Relaxed structures: Pb2ZrSnO6

In Pb2ZrSnO6 at 7.5 GPa, every Sn atom was replaced by Nb, Ru or Hf. Each began in the structure of Pb2ZrSnO6, and the atoms and the lattice relaxed at 7.5 GPa within its symmetry.

Pb2ZrNbO6 (P4mm), at 7.5 GPa, relaxed in PBEsol (VASP):
{"group": "P4mm", "cell": {"a": 5.72, "c": 4.043}, "sites": [["Nb", "1a", 0, 0, 0.5802], ["O", "1a", 0, 0, 0.0914], ["O", "1b", 0.5, 0.5, 0.0858], ["O", "4d", 0.2443, 0.2443, 0.6045], ["Pb", "2c", 0, 0.5, 0.0415], ["Zr", "1b", 0.5, 0.5, 0.5805]]}

Pb2ZrRuO6 (P4mm), at 7.5 GPa, spin-polarized, relaxed in PBEsol (VASP):
{"group": "P4mm", "cell": {"a": 5.641, "c": 3.982}, "sites": [["O", "1a", 0, 0, 0.0946], ["O", "1b", 0.5, 0.5, 0.0815], ["O", "4d", 0.2435, 0.2435, 0.6025], ["Pb", "2c", 0, 0.5, 0.0421], ["Ru", "1a", 0, 0, 0.5931], ["Zr", "1b", 0.5, 0.5, 0.5756]]}

Pb2ZrHfO6 (P4mm), at 7.5 GPa, relaxed in PBEsol (VASP):
{"group": "P4mm", "cell": {"a": 5.723, "c": 4.143}, "sites": [["Hf", "1a", 0, 0, 0.564], ["O", "1a", 0, 0, 0.0891], ["O", "1b", 0.5, 0.5, 0.0852], ["O", "4d", 0.2488, 0.2488, 0.6321], ["Pb", "2c", 0, 0.5, 0.0063], ["Zr", "1b", 0.5, 0.5, 0.5598]]}
